Relaxed structures: Nb2CN

Films of Nb2CN with (10-10) faces were cut to different thicknesses. Each has the bulk's composition, and bare surfaces. The in-plane lattice was held at the bulk's, and all atoms relaxed.

The (10-10) surface of Nb2CN (P-3m1), 5.2 Å film, relaxed in PBEsol (GPAW):
8
Lattice="3.0098 0 0 0 5.4203 0 0 0 17.3492" pbc="T T F"
Nb 0 4.084 6.776
C 1.505 0.004 7.335
N 1.505 2.729 7.391
Nb 0 1.345 8.122
Nb 1.505 4.075 9.228
N 0 2.691 9.959
C 0 5.416 10.015
Nb 1.505 1.337 10.573

The (10-10) surface of Nb2CN (P-3m1), 7.8 Å film, relaxed in PBEsol (GPAW):
12
Lattice="3.0098 0 0 0 5.4203 0 0 0 19.9588" pbc="T T F"
Nb 0 4.039 6.754
C 1.505 5.401 7.302
N 1.505 2.689 7.41
Nb 0 1.279 8.16
Nb 1.505 4.069 9.182
C 0 0 9.979
N 0 2.71 9.979
Nb 1.505 1.352 10.777
Nb 0 4.141 11.799
N 1.505 2.731 12.549
C 1.505 0.019 12.656
Nb 0 1.381 13.204
